Relaxed structures: CsHSO4

In CsHSO4, one Cs atom in 4 was replaced by K or Rb. All runs used one cell of 28 atoms, in which the atoms and the lattice relaxed.

K substituting for Cs in CsHSO4 (P21/c), 1 in 4, relaxed in r2SCAN (VASP):
28
Lattice="0.0848 -5.7128 -0.0403 -8.1373 0.1198 0.0072 -2.7714 -0.0247 -9.3851" pbc="T T T"
O -7.745 -4.193 -9.145
S -5.343 -1.499 -8.384
O -4.456 -0.205 -8.191
Cs -9.447 -1.377 -8.071
O -4.462 -2.632 -8.027
O -6.455 -1.389 -7.465
H -4.253 -0.035 -7.205
O -1.93 -4.318 -6.721
H -3.992 -2.826 -6.528
Cs -6.942 -4.282 -6.182
O -3.843 -5.453 -5.773
S -2.838 -4.379 -5.592
O -3.659 -3.02 -5.591
O -8.53 -1.328 -5.128
O -2.23 -4.432 -4.293
S -8.059 -1.322 -3.769
O -7.394 -2.739 -3.574
O -6.961 -0.354 -3.554
K -3.752 -1.223 -3.223
O -0.954 -1.313 -2.764
H -6.823 -2.751 -2.725
H -6.658 -5.526 -2.212
O -4.39 -4.455 -2.124
Cs -1.422 -4.173 -1.385
O -6.017 -2.799 -1.449
O -6.545 -5.173 -1.253
S -5.39 -4.104 -1.136
O -2.907 -1.466 -0.399

K substituting for Cs in CsHSO4 (P21/c), 1 in 4, relaxed in PBEsol (VASP):
28
Lattice="0.0485 -5.74 -0.0247 -8.1491 0.0684 0.0261 -2.7537 -0.0166 -9.3575" pbc="T T T"
O -7.871 -4.275 -9.011
S -5.301 -1.489 -8.37
O -4.444 -0.181 -8.183
O -4.382 -2.619 -8.018
Cs -9.407 -1.42 -8.016
O -6.419 -1.422 -7.435
H -4.174 -5.733 -7.186
O -10.048 -4.239 -6.627
H -4.01 -2.812 -6.619
Cs -6.957 -4.335 -6.118
O -3.877 -5.451 -5.807
S -2.881 -4.353 -5.575
O -3.707 -3.007 -5.625
O -8.461 -1.379 -5.12
O -2.353 -4.421 -4.23
S -8.036 -1.393 -3.735
O -7.389 -2.806 -3.513
O -6.929 -0.411 -3.493
K -3.716 -1.169 -3.273
O -0.956 -1.303 -2.777
H -6.821 -2.838 -2.604
H -6.729 -5.659 -2.213
O -4.443 -4.567 -2.009
Cs -1.464 -4.184 -1.378
O -6.113 -2.901 -1.392
O -6.639 -5.287 -1.208
S -5.491 -4.223 -1.055
O -2.891 -1.498 -0.42

Rb substituting for Cs in CsHSO4 (P21/c), 1 in 4, relaxed in PBEsol (VASP):
28
Lattice="0.0513 -5.7504 -0.0257 -8.1343 0.0731 0.0371 -2.7375 -0.0184 -9.4511" pbc="T T T"
O -7.849 -4.239 -9.068
S -5.267 -1.499 -8.476
O -4.38 -0.212 -8.286
O -4.369 -2.655 -8.154
Cs -9.379 -1.421 -8.032
O -6.37 -1.419 -7.525
H -4.173 -0.021 -7.258
H -4.007 -2.866 -6.767
O -9.985 -4.25 -6.651
Cs -6.91 -4.332 -6.174
O -3.838 -5.496 -5.908
O -3.728 -3.049 -5.761
S -2.876 -4.374 -5.652
O -8.393 -1.329 -5.148
O -2.407 -4.403 -4.283
S -7.974 -1.354 -3.762
O -7.264 -2.743 -3.574
O -6.911 -0.329 -3.5
Rb -3.832 -1.309 -3.274
O -0.91 -1.336 -2.811
H -6.84 -2.83 -2.596
H -6.666 -5.678 -2.189
O -4.462 -4.368 -1.997
Cs -1.446 -4.225 -1.418
O -6.314 -2.95 -1.291
O -6.528 -5.386 -1.167
S -5.519 -4.191 -1.007
O -2.892 -1.481 -0.429
